Computed properties of Cs2KSc3Te6 (C2/m)

Cs2KSc3Te6 was modelled from CsAcTe2 (R-3m) by replacing 33.3% of the Cs by K in an ordered pattern, then replacing Ac by Sc.

How was it computed?
We optimised the atoms and lattice with plane-wave r2SCAN in our DFT code, keeping the symmetry. We then ran the hybrid HSE06 (VASP) on the result. For comparison we relaxed it with PBEsol (our DFT code).

Computing times, on virtual CPUs of a shared AMD EPYC server
Method | k-points | One run
r2SCAN (our DFT code) | 3×3×3 | 60 s on 2 CPUs
PBEsol (our DFT code) | 3×3×3 | 56 s on 1 CPU
TASK (VASP) | 3×3×3 | not given
HISS (our DFT code) | 2×2×2 | 61 s on 4 CPUs
HSE06 (VASP) | 2×2×2 | not given
One run is the wall time to compute the 12-atom cell from scratch, at fixed geometry with those k-points, plus any analysis of its bands, orbitals and charges, which differs between methods.

Spin-orbit coupling is left out of the properties listed below, though the crystal holds Te.

Where are the atoms?
data_Cs2KSc3Te6
_symmetry_space_group_name_H-M 'C2/m'
_symmetry_Int_Tables_number 12
_cell_length_a 7.523
_cell_length_b 13.024
_cell_length_c 8.996
_cell_angle_alpha 90
_cell_angle_beta 106.14
_cell_angle_gamma 90
loop_
_atom_site_label
_atom_site_fract_x
_atom_site_fract_y
_atom_site_fract_z
Te1 0.2692 0.164 0.3152
Te2 0.2229 0 0.686
K1 0 0 0
Cs1 0 0.3331 0
Sc1 0 0.5 0.5
Sc2 0 0.1671 0.5

Cs has 6 Te at 3.71 Å; K has 6 Te at 3.66 to 3.68 Å; Sc has 6 Te at 2.96 to 3.01 Å.

What does the calculation predict?
Property | r2SCAN | HSE06 | PBEsol
Band gap (eV) | 1.18 | 1.63 | 0.69
Formation energy (eV/atom) | −1.474 | n/a | −1.242
Volume per atom (Å³) | 35.28 | n/a | 33.61
Mean static permittivity | 14.5 | n/a | n/a
Bulk modulus (GPa) | n/a | n/a | 32
Harmonic-mean hole mass (m_e) | 0.33 | n/a | 0.27

In r2SCAN the gap is indirect; the valence edge is mainly Te p; the conduction edge is mainly Sc d.

What is known of its stability?
At 0 K, r2SCAN finds no imaginary vibration at the zone centre.